Relaxed structures: NbZr3O8

In NbZr3O8, every Nb atom was replaced by Ti or Ge. Each began in the structure of NbZr3O8, and the atoms and the lattice relaxed within its symmetry.

NbZr3O8 (I4/mmm), unstable to distortion according to a learned potential, relaxed in PBE:
{"group": "I4/mmm", "cell": {"a": 5.09, "c": 10.175}, "sites": [["Nb", "2a", 0, 0, 0], ["O", "16m", 0.2477, 0.2477, 0.124], ["Zr", "2b", 0, 0, 0.5], ["Zr", "4d", 0, 0.5, 0.25]]}

TiZr3O8 (I4/mmm), unstable to distortion according to a learned potential, relaxed in PBE:
{"group": "I4/mmm", "cell": {"a": 5.052, "c": 10.098}, "sites": [["O", "16m", 0.2449, 0.2449, 0.1228], ["Ti", "2a", 0, 0, 0], ["Zr", "2b", 0, 0, 0.5], ["Zr", "4d", 0, 0.5, 0.25]]}

GeZr3O8 (I4/mmm), unstable to distortion according to a learned potential, relaxed in PBE:
{"group": "I4/mmm", "cell": {"a": 5.063, "c": 10.11}, "sites": [["Ge", "2a", 0, 0, 0], ["O", "16m", 0.2437, 0.2437, 0.1228], ["Zr", "2b", 0, 0, 0.5], ["Zr", "4d", 0, 0.5, 0.25]]}

GeZr3O8 (I4/mmm), held on the lattice of NbZr3O8, relaxed in PBE:
{"group": "I4/mmm", "cell": {"a": 5.09, "c": 10.175}, "sites": [["Ge", "2a", 0, 0, 0], ["O", "16m", 0.2441, 0.2441, 0.123], ["Zr", "2b", 0, 0, 0.5], ["Zr", "4d", 0, 0.5, 0.25]]}
